Relaxed structures from a DFT study of interstitial Ni in LiNbO3 (R3c)

They can include metastable forms and reference structures, such as a clean host or a free molecule. Learned potentials proposed many of the starting structures, and made any amorphous part.

A periodic cell (Li38Nb38NiO114, charge +1, atomic moments summing to 1 μB), relaxed in r2SCAN:
191
Lattice="7.7065 10.3818 4.6279 12.8441 -1.4831 -4.6279 -5.1376 11.8649 -4.6279" pbc="T T T"
Li 7.703 10.382 -9.246
O 8.389 8.959 -7.678
O 6.13 10.507 -7.681
O 8.594 11.691 -7.673
Li 5.154 8.902 -6.938
Li 10.269 8.905 -6.93
Li 7.707 13.352 -6.927
Nb 10.282 5.932 -6.229
Nb 2.572 10.404 -6.226
Nb 7.717 10.401 -6.246
Nb 10.275 14.824 -6.202
O 12.185 3.035 -5.357
O 9.293 4.571 -5.352
O 6.831 5.752 -5.351
O 11.97 5.76 -5.357
O 4.474 7.477 -5.369
O 9.6 7.474 -5.356
O 1.573 9.035 -5.364
O 6.722 9.018 -5.37
O 11.843 9.038 -5.366
O -0.898 10.212 -5.375
O 4.256 10.223 -5.368
O 9.379 10.203 -5.353
O 1.884 11.941 -5.355
O 7.021 11.922 -5.358
O 12.153 11.93 -5.357
O 4.144 13.474 -5.357
O 6.818 14.65 -5.36
O 9.278 13.454 -5.346
O 11.954 14.646 -5.338
O 9.601 16.368 -5.304
O 11.835 17.938 -5.324
Li 2.575 7.421 -4.686
Li 12.83 7.447 -4.665
Li 10.28 2.963 -4.623
Li 7.719 7.415 -4.622
Li -0.005 11.88 -4.627
Li 5.138 11.879 -4.615
Li 10.275 11.861 -4.604
Li 7.704 16.314 -4.621
Li 12.841 16.325 -4.627
Nb -0.044 8.94 -3.958
Nb 5.189 8.92 -3.956
Nb 10.272 0.002 -3.927
Nb 12.839 4.422 -3.934
Nb 7.709 4.451 -3.914
Nb 10.285 8.897 -3.923
Nb 12.846 13.349 -3.91
Nb -2.566 13.355 -3.92
Nb 2.564 13.365 -3.919
Nb 7.71 13.35 -3.913
Nb 15.417 17.79 -3.913
Nb 10.276 17.798 -3.83
O 8.598 -0.173 -3.052
O 10.96 1.544 -3.054
O 3.25 6.022 -3.09
O 13.67 5.982 -3.077
O 0.937 7.52 -3.093
O 11.293 7.521 -3.067
O 13.736 8.709 -3.065
O 3.472 8.77 -3.105
O 5.837 10.45 -3.05
O 0.662 10.464 -3.076
O 6.134 16.432 -3.052
O 5.821 1.549 -3.037
O 3.564 3.104 -3.035
O 8.709 3.091 -3.044
O 13.854 3.095 -3.033
O 6.033 4.281 -3.034
O 11.187 4.285 -3.04
O 8.398 5.994 -3.044
O 6.129 7.545 -3.041
O -1.691 8.731 -3.049
O 8.604 8.717 -3.047
O 10.96 10.432 -3.036
O 16.088 10.411 -3.048
O -1.583 11.992 -3.046
O 3.564 12 -3.048
O 8.701 11.988 -3.035
O 13.841 11.981 -3.042
O 0.887 13.183 -3.047
O 6.03 13.172 -3.042
O 11.17 13.164 -3.034
O 16.303 13.161 -3.042
O -1.892 14.893 -3.038
O 3.261 14.894 -3.042
O 8.385 14.892 -3.037
O 13.536 14.884 -3.033
O 1.014 16.426 -3.045
O 11.266 16.419 -3.009
O 16.406 16.433 -3.038
O 3.473 17.621 -3.046
O 8.587 17.637 -3.009
O 13.738 17.612 -3.045
O 10.978 19.348 -3.015
Li 2.556 10.437 -2.355
Li 7.709 1.492 -2.303
Li -0.007 5.925 -2.306
Li 10.282 5.938 -2.305
Li 5.111 5.954 -2.317
Li 7.716 10.385 -2.302
Li 12.848 10.382 -2.304
Li -0.001 14.841 -2.295
Li 5.14 14.832 -2.3
Li 10.271 14.82 -2.29
Li 15.422 14.827 -2.295
Li 7.698 19.296 -2.309
Li 15.378 5.973 -1.837
Nb 2.503 7.547 -1.797
Nb 0.001 2.954 -1.619
Nb 5.138 2.976 -1.602
Nb 10.276 2.961 -1.603
Nb 7.725 7.423 -1.62
Nb 12.845 7.427 -1.611
Nb 17.985 7.409 -1.611
Nb -0.007 11.886 -1.614
Nb 5.138 11.876 -1.61
Nb 10.275 11.865 -1.598
Nb 15.405 11.868 -1.602
Nb 2.573 16.313 -1.599
Nb 7.687 16.313 -1.597
Nb 12.862 16.305 -1.596
Nb 5.115 20.77 -1.622
O 1.804 9.115 -0.916
O 11.863 6.048 -0.755
O 17.284 8.953 -0.758
O 1.881 0.06 -0.735
O 4.141 1.613 -0.729
O 1.672 2.779 -0.735
O 6.814 2.802 -0.728
O 4.442 4.515 -0.712
O 9.601 4.511 -0.738
O 1.641 6.078 -0.718
O 6.724 6.053 -0.737
O 9.39 7.242 -0.736
O 14.506 7.234 -0.681
O 4.192 7.252 -0.721
O 7.028 8.958 -0.74
O 12.167 8.953 -0.734
O 4.151 10.5 -0.737
O 9.277 10.503 -0.723
O 14.416 10.5 -0.73
O 19.555 10.501 -0.738
O 1.673 11.734 -0.73
O 6.814 11.689 -0.728
O 11.951 11.685 -0.724
O 17.089 11.683 -0.74
O 4.452 13.405 -0.725
O 9.596 13.408 -0.724
O 14.731 13.402 -0.719
O 6.707 14.946 -0.724
O 1.578 14.957 -0.722
O 11.858 14.952 -0.721
O 4.249 16.137 -0.724
O 9.372 16.133 -0.734
O 1.887 17.86 -0.732
O 6.999 17.862 -0.743
O 4.138 19.407 -0.735
O 1.658 20.587 -0.731
Li 2.566 4.408 -0.03
Li 7.727 4.45 0.011
Li 5.156 8.907 -0.027
Li 10.277 8.903 0.009
Li 15.418 8.896 0.008
Li 7.708 13.349 0.011
Li 12.843 13.349 0.019
Li 2.572 13.365 0.018
Li 5.127 17.8 0.013
Ni 2.679 7.225 0.602
Nb 5.197 5.924 0.68
Nb 10.281 5.932 0.704
Nb 2.549 10.4 0.661
Nb 7.694 10.384 0.7
Nb 12.847 10.39 0.715
Nb 5.133 14.833 0.71
Nb 10.275 14.837 0.705
O 3.486 8.908 1.522
O 5.825 7.474 1.577
O 10.958 7.479 1.572
O 8.687 9.019 1.582
O 13.841 9.029 1.589
O 6.001 10.19 1.56
O 11.164 10.205 1.577
O 8.384 11.92 1.584
O 6.131 13.47 1.589
O 8.6 14.655 1.589
O 5.819 16.372 1.591
O 3.517 5.741 1.68
Li 7.708 7.411 2.327
Li 5.134 11.86 2.316
Li 10.278 11.87 2.32

A periodic cell (Li38Nb38NiO114, charge +3, atomic moments summing to 1 μB), relaxed in r2SCAN:
191
Lattice="7.7065 10.3818 4.6279 12.8441 -1.4831 -4.6279 -5.1376 11.8649 -4.6279" pbc="T T T"
Li 7.707 10.378 -9.243
O 8.392 8.959 -7.686
O 6.136 10.51 -7.683
O 8.613 11.696 -7.674
Li 5.141 8.903 -6.977
Li 10.262 8.895 -6.935
Li 7.698 13.351 -6.93
Nb 7.746 10.423 -6.272
Nb 10.282 5.915 -6.229
Nb 2.571 10.408 -6.23
Nb 10.268 14.825 -6.226
O 12.23 3.055 -5.371
O 6.839 5.749 -5.351
O 11.973 5.744 -5.371
O 4.476 7.48 -5.376
O 9.607 7.466 -5.358
O 1.569 9.033 -5.371
O 6.739 9.014 -5.369
O 11.844 9.02 -5.372
O -0.903 10.224 -5.368
O 4.258 10.22 -5.376
O 9.389 10.194 -5.357
O 1.884 11.943 -5.354
O 7.032 11.919 -5.364
O 12.157 11.917 -5.358
O 4.141 13.468 -5.351
O 9.29 13.471 -5.357
O 6.82 14.642 -5.365
O 11.951 14.652 -5.368
O 9.295 4.56 -5.347
O 9.604 16.363 -5.322
O 11.849 17.926 -5.33
Li 2.577 7.419 -5.011
Li 12.826 7.417 -4.693
Li 10.276 2.944 -4.636
Li 7.744 7.394 -4.637
Li 0.006 11.902 -4.642
Li 5.138 11.881 -4.624
Li 10.272 11.863 -4.605
Li 7.714 16.322 -4.626
Li 12.843 16.318 -4.624
Nb 12.812 4.384 -3.96
Nb 5.26 8.928 -4.015
Nb -0.084 8.986 -4.014
Nb 10.266 0 -3.925
Nb 7.72 4.445 -3.912
Nb 10.291 8.875 -3.929
Nb -2.55 13.371 -3.941
Nb 2.567 13.361 -3.912
Nb 7.705 13.354 -3.91
Nb 12.85 13.352 -3.914
Nb 10.277 17.795 -3.853
Nb 15.418 17.781 -3.908
O 8.593 -0.176 -3.053
O 10.958 1.551 -3.065
O 3.301 5.987 -3.073
O 13.756 5.963 -3.125
O 0.917 7.483 -3.108
O 11.314 7.505 -3.081
O -1.682 8.722 -3.053
O 8.6 8.708 -3.053
O 13.733 8.724 -3.064
O 3.459 8.801 -3.12
O 5.833 10.443 -3.054
O -1.571 11.987 -3.056
O 13.85 11.976 -3.059
O -1.878 14.917 -3.065
O 6.136 16.429 -3.054
O 3.458 17.608 -3.062
O 5.825 1.547 -3.032
O 3.564 3.092 -3.045
O 8.72 3.088 -3.044
O 13.835 3.084 -3.046
O 6.038 4.259 -3.042
O 11.196 4.304 -3.031
O 8.38 5.995 -3.032
O 6.098 7.544 -3.036
O 0.685 10.417 -3.047
O 10.958 10.418 -3.034
O 16.107 10.396 -3.037
O 3.57 11.998 -3.044
O 8.707 11.987 -3.047
O 16.297 13.149 -3.043
O 0.889 13.162 -3.04
O 6.028 13.167 -3.04
O 11.175 13.159 -3.04
O 3.25 14.899 -3.039
O 8.387 14.89 -3.039
O 13.536 14.889 -3.041
O 0.974 16.427 -3.032
O 11.267 16.426 -3.012
O 16.411 16.428 -3.034
O 8.594 17.626 -3.018
O 13.74 17.612 -3.047
O 10.969 19.34 -3.019
Li -0.079 5.903 -2.373
Li 5.177 5.891 -2.357
Li 7.702 19.273 -2.35
Li 7.713 1.493 -2.307
Li 10.28 5.942 -2.3
Li 7.721 10.395 -2.311
Li 12.849 10.392 -2.305
Li 2.57 10.455 -2.342
Li 0 14.827 -2.29
Li 5.135 14.83 -2.31
Li 10.284 14.829 -2.323
Li 15.423 14.82 -2.304
Nb 2.532 7.496 -2.069
Li 15.417 5.915 -1.859
Nb 0.02 2.921 -1.636
Nb 5.154 2.979 -1.604
Nb 10.275 2.952 -1.596
Nb 7.725 7.439 -1.627
Nb 12.856 7.44 -1.612
Nb 17.998 7.393 -1.611
Nb 10.284 11.837 -1.62
Nb -0.042 11.878 -1.633
Nb 5.126 11.876 -1.61
Nb 15.402 11.869 -1.595
Nb 2.585 16.314 -1.592
Nb 7.685 16.302 -1.6
Nb 12.873 16.303 -1.599
Nb 5.084 20.774 -1.647
O 11.868 6.055 -0.768
O 1.882 8.898 -0.768
O 17.294 8.942 -0.764
O 1.887 0.066 -0.738
O 4.146 1.616 -0.732
O 1.688 2.789 -0.74
O 6.819 2.805 -0.72
O 4.458 4.527 -0.737
O 9.601 4.511 -0.743
O 6.651 6.097 -0.741
O 9.374 7.241 -0.734
O 14.515 7.226 -0.705
O 12.17 8.939 -0.731
O 7.017 8.968 -0.745
O 4.136 10.498 -0.743
O 9.27 10.503 -0.727
O 14.409 10.497 -0.737
O 19.567 10.506 -0.734
O 1.672 11.659 -0.744
O 6.807 11.687 -0.728
O 11.949 11.678 -0.731
O 17.09 11.673 -0.745
O 4.444 13.403 -0.722
O 9.594 13.401 -0.721
O 14.731 13.406 -0.72
O 6.703 14.94 -0.722
O 11.86 14.95 -0.729
O 1.572 14.957 -0.734
O 4.255 16.132 -0.723
O 9.377 16.127 -0.741
O 1.895 17.864 -0.739
O 7.006 17.86 -0.749
O 4.14 19.409 -0.738
O 1.658 20.589 -0.732
O 1.716 6.178 -0.63
O 4.057 7.302 -0.625
Li 2.598 4.442 -0.029
Li 7.724 4.463 -0.005
Li 5.135 8.918 -0.039
Li 10.276 8.902 0.007
Li 15.418 8.888 -0.003
Li 7.69 13.342 -0.008
Li 12.852 13.346 0.008
Li 2.556 13.367 -0.002
Li 5.13 17.788 0.005
Ni 2.56 7.42 0.513
Nb 2.529 10.446 0.646
Nb 5.189 5.91 0.693
Nb 10.28 5.922 0.701
Nb 7.669 10.381 0.683
Nb 12.857 10.391 0.72
Nb 5.128 14.819 0.715
Nb 10.258 14.769 0.655
O 3.412 8.846 1.499
O 5.98 10.18 1.546
O 3.426 5.857 1.574
O 5.821 7.467 1.577
O 10.948 7.474 1.571
O 8.675 9.027 1.584
O 13.841 9.025 1.586
O 11.165 10.199 1.57
O 8.381 11.923 1.577
O 6.141 13.474 1.596
O 8.617 14.675 1.594
O 5.802 16.371 1.584
Li 7.708 7.397 2.317
Li 5.139 11.856 2.327
Li 10.29 11.855 2.309

A periodic cell (Li38Nb38NiO114, charge +2, atomic moments summing to 1.9 μB), relaxed in r2SCAN:
191
Lattice="7.7065 10.3818 4.6279 12.8441 -1.4831 -4.6279 -5.1376 11.8649 -4.6279" pbc="T T T"
Li 7.699 10.381 -9.241
O 8.389 8.953 -7.659
O 6.134 10.496 -7.661
O 8.596 11.685 -7.674
Li 5.144 8.891 -6.924
Li 10.274 8.892 -6.944
Li 7.704 13.347 -6.936
Nb 10.275 5.917 -6.246
Nb 2.588 10.365 -6.222
Nb 7.714 10.373 -6.225
Nb 10.263 14.84 -6.245
O 12.163 3.034 -5.353
O 9.282 4.567 -5.361
O 6.815 5.75 -5.358
O 11.951 5.753 -5.365
O 9.616 7.483 -5.359
O 1.587 8.998 -5.369
O 11.88 9.094 -5.372
O -0.904 10.189 -5.373
O 4.262 10.196 -5.351
O 1.906 11.922 -5.374
O 7.028 11.92 -5.356
O 12.212 11.861 -5.373
O 4.153 13.47 -5.366
O 9.28 13.47 -5.367
O 6.82 14.647 -5.351
O 11.947 14.628 -5.357
O 9.589 16.375 -5.361
O 11.846 17.92 -5.36
O 4.458 7.47 -5.347
O 6.725 9.016 -5.347
O 9.394 10.218 -5.341
Li 12.822 7.426 -4.686
Li 0.001 11.866 -4.734
Li 10.297 11.883 -4.686
Li 10.282 2.973 -4.605
Li 2.575 7.41 -4.612
Li 7.712 7.411 -4.617
Li 5.148 11.86 -4.622
Li 7.71 16.306 -4.605
Li 12.837 16.314 -4.617
Li 12.845 10.381 -4.076
Nb -0.008 8.853 -3.958
Nb -2.604 13.379 -3.958
Nb 2.613 13.364 -3.958
Nb 10.282 -0.015 -3.903
Nb 7.706 4.456 -3.915
Nb 12.848 4.455 -3.936
Nb 5.142 8.894 -3.91
Nb 10.269 8.873 -3.948
Nb 7.71 13.341 -3.936
Nb 12.827 13.366 -3.948
Nb 10.282 17.795 -3.915
Nb 15.408 17.797 -3.911
O 13.536 6.028 -3.062
O 11.283 7.539 -3.059
O 0.721 10.433 -3.125
O 16.088 10.451 -3.058
O -1.6 11.957 -3.124
O 8.727 11.96 -3.062
O 0.88 13.204 -3.125
O 11.162 13.153 -3.061
O 16.269 13.157 -3.063
O 8.598 -0.188 -3.049
O 5.847 1.542 -3.009
O 10.959 1.541 -3.045
O 3.57 3.092 -3.048
O 8.708 3.094 -3.047
O 13.835 3.098 -3.045
O 6.028 4.274 -3.049
O 11.18 4.282 -3.038
O 3.257 5.997 -3.033
O 8.392 5.996 -3.047
O 0.996 7.534 -3.045
O 6.143 7.538 -3.038
O -1.666 8.716 -3.044
O 3.466 8.72 -3.031
O 8.622 8.734 -3.037
O 13.697 8.87 -3.036
O 5.821 10.441 -3.037
O 11.108 10.398 -3.036
O 13.727 11.876 -3.036
O 3.56 11.997 -3.044
O 6.04 13.165 -3.046
O -1.893 14.882 -3.044
O 3.253 14.892 -3.045
O 8.394 14.872 -3.037
O 13.528 14.861 -3.036
O 0.99 16.438 -3.03
O 6.132 16.435 -3.045
O 11.272 16.431 -3.047
O 16.407 16.435 -3.038
O 3.454 17.618 -3.033
O 8.601 17.607 -3.047
O 13.732 17.607 -3.039
O 10.964 19.337 -3.048
Li 7.728 1.485 -2.308
Li 0.003 5.931 -2.307
Li 5.143 5.942 -2.296
Li 10.27 5.938 -2.304
Li 15.42 5.932 -2.304
Li 2.576 10.384 -2.316
Li 7.704 10.376 -2.304
Li -0.004 14.835 -2.315
Li 5.139 14.834 -2.308
Li 10.285 14.834 -2.304
Li 15.411 14.837 -2.304
Li 7.698 19.261 -2.307
Ni 12.844 10.382 -1.92
Nb 0 11.864 -1.856
Nb -0.018 2.97 -1.616
Nb 5.142 2.992 -1.594
Nb 10.288 2.98 -1.617
Nb 2.574 7.427 -1.596
Nb 7.707 7.414 -1.597
Nb 12.85 7.362 -1.62
Nb 17.983 7.417 -1.598
Nb 5.151 11.872 -1.618
Nb 10.227 11.887 -1.62
Nb 15.456 11.896 -1.62
Nb 2.557 16.314 -1.597
Nb 7.713 16.297 -1.616
Nb 12.843 16.316 -1.597
Nb 5.114 20.755 -1.594
O 1.862 0.06 -0.742
O 4.136 1.622 -0.746
O 1.671 2.795 -0.736
O 6.827 2.809 -0.741
O 4.452 4.527 -0.724
O 9.602 4.508 -0.728
O 1.576 6.059 -0.727
O 6.715 6.059 -0.719
O 11.862 6.052 -0.726
O 4.243 7.249 -0.717
O 9.39 7.229 -0.732
O 14.52 7.246 -0.742
O 12.162 8.95 -0.702
O 1.868 8.959 -0.714
O 7.027 8.961 -0.732
O 17.302 8.969 -0.734
O 4.125 10.519 -0.73
O 9.288 10.499 -0.744
O 14.425 10.507 -0.702
O 19.552 10.511 -0.728
O 1.597 11.674 -0.743
O 6.817 11.689 -0.732
O 11.945 11.689 -0.702
O 17.084 11.698 -0.725
O 4.456 13.408 -0.739
O 9.586 13.398 -0.727
O 14.723 13.403 -0.744
O 1.583 14.936 -0.714
O 6.705 14.95 -0.724
O 11.839 14.95 -0.734
O 4.24 16.135 -0.726
O 9.378 16.129 -0.726
O 1.877 17.848 -0.719
O 7.02 17.848 -0.738
O 4.129 19.391 -0.724
O 1.67 20.585 -0.718
Li 2.574 13.325 -0.062
Li 2.57 4.461 0.006
Li 7.71 4.459 0.015
Li 5.141 8.906 0.011
Li 10.27 8.896 0.001
Li 15.421 8.898 -0.002
Li 7.699 13.351 0.023
Li 12.843 13.357 -0.002
Li 5.129 17.794 0.006
Nb 5.14 5.938 0.717
Nb 10.26 5.934 0.724
Nb 2.594 10.389 0.681
Nb 7.701 10.378 0.713
Nb 5.131 14.832 0.692
Nb 10.284 14.845 0.725
Nb 12.844 10.382 0.82
O 3.461 5.752 1.59
O 5.815 7.484 1.59
O 10.952 7.478 1.58
O 3.537 9.033 1.591
O 8.696 9.016 1.58
O 13.825 8.996 1.619
O 6.024 10.201 1.58
O 11.152 10.224 1.617
O 8.38 11.927 1.582
O 6.114 13.474 1.591
O 8.598 14.651 1.582
O 5.813 16.365 1.583
Li 7.697 7.415 2.331
Li 5.137 11.856 2.324
Li 10.263 11.882 2.32

A periodic cell (Li16Nb16NiO48, charge +4), relaxed in r2SCAN:
81
Lattice="-5.1376 -8.8986 0 -10.2753 0 0 -5.1376 -2.9662 -9.2559" pbc="T T T"
Li -17.964 -7.474 -9.171
Li -12.755 -7.374 -8.804
Nb -18.003 -10.464 -8.554
Nb -15.35 -6.01 -8.533
Nb -10.265 -5.961 -8.524
Nb -12.828 -10.421 -8.44
O -9.413 -10.651 -7.689
O -14.537 -10.574 -7.686
O -17.313 -8.926 -7.692
O -9.261 -7.344 -7.713
O -6.761 -6.227 -7.704
O -14.711 -4.459 -7.676
O -9.584 -4.413 -7.685
O -6.737 -2.936 -7.667
O -12.121 -8.899 -7.606
O -14.343 -7.353 -7.625
O -11.904 -6.174 -7.577
O -11.86 -2.914 -7.648
Li -7.704 -4.591 -7.112
Li -15.416 -8.899 -6.951
Li -10.213 -8.945 -6.959
Li -12.847 -4.53 -7
Nb -7.687 -7.517 -6.269
Nb -10.34 -2.978 -6.278
Nb -5.134 -3.037 -6.26
Nb -12.804 -7.469 -6.125
O -8.71 -8.86 -5.396
O -16.296 -7.68 -5.38
O -8.405 -5.937 -5.449
O -6.097 -4.441 -5.361
O -8.609 -3.164 -5.375
O -16.11 -10.377 -5.316
O -10.93 -10.422 -5.323
O -13.822 -8.83 -5.285
O -11.134 -7.64 -5.256
O -13.519 -5.924 -5.297
O -11.261 -4.36 -5.326
O -13.733 -3.225 -5.347
Li -15.4 -6.046 -4.731
Li -10.245 -5.964 -4.729
Li -12.882 -1.54 -4.728
Li -7.695 -1.516 -4.594
Nb -7.771 -4.471 -4.173
Nb -12.836 -4.469 -3.995
Nb -10.22 -9.013 -3.933
Nb -15.39 -8.929 -3.922
O -14.744 -7.383 -3.053
O -11.841 -5.883 -3.063
O -9.339 -4.748 -3.068
O -12.121 -2.925 -3.064
O -4.087 -1.45 -3.067
O -11.892 -9.204 -3.034
O -6.861 -8.915 -2.954
O -9.369 -7.495 -2.959
O -4.258 -4.655 -3.032
O -7.077 -3.096 -3.01
O -9.301 -1.396 -3.016
O -6.874 -5.971 -2.944
Li -10.206 -3.046 -2.361
Li -5.178 -2.964 -2.351
Li -12.867 -7.554 -2.344
Ni -7.69 -7.46 -2.043
Nb -10.41 -5.999 -1.694
Nb -5.07 -5.876 -1.687
Li -7.735 -4.537 -1.642
Nb -2.504 -1.639 -1.649
Nb -7.691 -1.549 -1.603
O -8.33 -8.784 -0.86
O -6.249 -7.365 -0.857
O -8.506 -6.231 -0.872
O -11.298 -7.377 -0.759
O -13.529 -8.924 -0.732
O -13.795 -6.188 -0.702
O -10.896 -4.504 -0.716
O -5.917 -4.464 -0.72
O -8.618 -3.016 -0.737
O -3.535 -2.866 -0.711
O -11.132 -1.762 -0.74
O -6.017 -1.742 -0.734
Li -10.28 -0.085 -0.081
Li -5.13 -0.05 -0.097

A periodic cell (Li38Nb38NiO114), relaxed in r2SCAN:
191
Lattice="7.7065 10.3818 4.6279 12.8441 -1.4831 -4.6279 -5.1376 11.8649 -4.6279" pbc="T T T"
O 8.384 8.959 -7.672
O 6.127 10.506 -7.678
O 8.579 11.694 -7.65
Li 5.14 8.904 -6.927
Li 10.274 8.922 -6.942
Li 7.673 13.3 -6.713
Nb 10.239 5.962 -6.257
Nb 2.572 10.388 -6.233
Nb 7.701 10.38 -6.229
Nb 10.278 14.841 -6.192
O 12.021 3.036 -5.446
O 9.276 4.589 -5.367
O 6.813 5.764 -5.354
O 11.935 5.841 -5.361
O 4.447 7.474 -5.353
O 9.567 7.491 -5.368
O 1.576 9.027 -5.356
O 6.702 9.017 -5.358
O 11.835 9.031 -5.36
O -0.89 10.204 -5.365
O 4.245 10.208 -5.355
O 9.372 10.214 -5.355
O 1.877 11.927 -5.361
O 12.156 11.934 -5.355
O 4.14 13.463 -5.367
O 11.856 17.916 -5.354
O 7.021 11.921 -5.339
O 9.294 13.465 -5.317
O 6.802 14.637 -5.345
O 11.987 14.661 -5.344
O 9.616 16.389 -5.318
Li 10.22 2.964 -4.638
Li 2.563 7.421 -4.616
Li 7.695 7.423 -4.616
Li 12.847 7.463 -4.604
Li -0.011 11.867 -4.61
Li 5.135 11.867 -4.613
Li 10.276 11.864 -4.605
Li 7.71 16.315 -4.622
Li 12.847 16.317 -4.604
Ni 13.312 2.267 -4.363
Nb 12.74 4.541 -3.986
Nb 10.278 0.001 -3.936
Nb 7.699 4.446 -3.925
Nb -0.003 8.906 -3.921
Nb 5.134 8.901 -3.919
Nb 10.271 8.904 -3.918
Nb 2.566 13.348 -3.922
Nb -2.588 13.383 -3.917
Nb 7.706 13.35 -3.886
Nb 12.836 13.36 -3.916
Nb 10.278 17.807 -3.903
Nb 15.403 17.813 -3.932
O 8.603 -0.176 -3.051
O 10.98 1.536 -3.052
O 8.692 3.08 -3.055
O 6.028 4.272 -3.051
O -1.69 8.733 -3.059
O 3.451 8.727 -3.051
O 8.586 8.726 -3.053
O 16.083 10.448 -3.055
O 3.557 11.98 -3.055
O 16.289 13.185 -3.052
O 16.397 16.438 -3.052
O 5.811 1.536 -3.046
O 3.556 3.085 -3.035
O 11.121 4.295 -3.041
O 3.246 5.987 -3.039
O 8.388 5.994 -3.046
O 13.53 6.035 -3.03
O 0.987 7.539 -3.048
O 6.122 7.534 -3.044
O 11.248 7.548 -3.036
O 13.728 8.738 -3.044
O 0.679 10.444 -3.045
O 5.815 10.439 -3.045
O 10.957 10.446 -3.048
O -1.576 12.001 -3.048
O 8.689 11.978 -3.027
O 13.83 11.986 -3.046
O 0.892 13.18 -3.044
O 6.022 13.176 -3.036
O 11.167 13.171 -3.036
O -1.894 14.918 -3.029
O 3.254 14.888 -3.049
O 8.399 14.894 -3.035
O 13.529 14.89 -3.028
O 1.003 16.427 -3.047
O 6.135 16.431 -3.049
O 11.27 16.439 -3.03
O 3.461 17.62 -3.047
O 8.601 17.631 -3.033
O 13.734 17.621 -3.043
O 10.972 19.348 -3.034
O 13.85 3.211 -2.869
Li 7.703 1.478 -2.312
Li 0.003 5.914 -2.338
Li 5.136 5.928 -2.3
Li 10.262 5.946 -2.286
Li 15.402 5.928 -2.307
Li 2.558 10.39 -2.304
Li 7.697 10.38 -2.314
Li 12.838 10.383 -2.3
Li -0.006 14.839 -2.296
Li 5.135 14.835 -2.316
Li 10.279 14.832 -2.294
Li 15.404 14.839 -2.298
Li 7.707 19.287 -2.299
Nb 5.146 2.948 -1.609
Nb 10.268 2.966 -1.607
Nb 2.568 7.433 -1.612
Nb 7.715 7.403 -1.625
Nb 12.861 7.396 -1.61
Nb 17.965 7.417 -1.607
Nb -0.021 11.88 -1.615
Nb 5.123 11.868 -1.605
Nb 10.275 11.856 -1.601
Nb 15.395 11.863 -1.613
Nb 2.551 16.314 -1.615
Nb 7.706 16.324 -1.601
Nb 12.842 16.32 -1.602
Nb 5.134 20.763 -1.6
O 1.68 2.672 -0.758
O 19.492 10.443 -0.821
O 6.805 11.676 -0.75
O 4.426 13.414 -0.755
O 1.876 0.02 -0.7
O 4.153 1.606 -0.719
O 6.824 2.791 -0.738
O 4.49 4.515 -0.742
O 9.586 4.5 -0.726
O 1.564 6.083 -0.737
O 6.729 6.052 -0.734
O 11.848 6.054 -0.73
O 4.243 7.236 -0.727
O 9.381 7.235 -0.736
O 14.525 7.249 -0.709
O 17.267 8.944 -0.736
O 1.879 8.97 -0.735
O 7.012 8.953 -0.747
O 12.166 8.959 -0.731
O 4.135 10.502 -0.733
O 9.286 10.48 -0.747
O 14.416 10.505 -0.728
O 1.661 11.687 -0.736
O 11.95 11.689 -0.726
O 17.071 11.685 -0.738
O 9.593 13.404 -0.736
O 14.726 13.414 -0.733
O 1.587 14.949 -0.725
O 6.708 14.958 -0.742
O 11.849 14.952 -0.722
O 4.248 16.146 -0.742
O 9.382 16.141 -0.725
O 1.878 17.852 -0.732
O 7.016 17.862 -0.731
O 4.136 19.391 -0.737
O 1.668 20.586 -0.731
Li 7.699 13.342 -0.076
Li 7.711 4.447 0.012
Li 2.72 4.58 0
Li 5.125 8.901 0.005
Li 10.286 8.888 0.006
Li 15.406 8.905 0.022
Li 20.536 8.904 -0.004
Li 2.554 13.339 0.007
Li 12.844 13.345 0.013
Li 5.135 17.81 0.001
Nb 5.159 5.944 0.709
Nb 10.278 5.931 0.713
Nb 7.692 10.325 0.672
Nb 2.554 10.386 0.703
Nb 12.832 10.365 0.703
Nb 10.283 14.829 0.704
Nb 5.096 14.865 0.675
O 8.418 11.882 1.521
O 6.068 13.427 1.499
O 3.496 5.757 1.591
O 5.836 7.48 1.581
O 10.966 7.467 1.581
O 3.555 9.02 1.577
O 8.696 8.998 1.575
O 13.837 9.02 1.585
O 6.025 10.194 1.567
O 11.159 10.198 1.589
O 8.586 14.639 1.559
O 5.815 16.37 1.582
Li 7.71 7.41 2.33
Li 5.089 11.836 2.303
Li 10.272 11.86 2.334
Nb 7.617 13.254 2.821
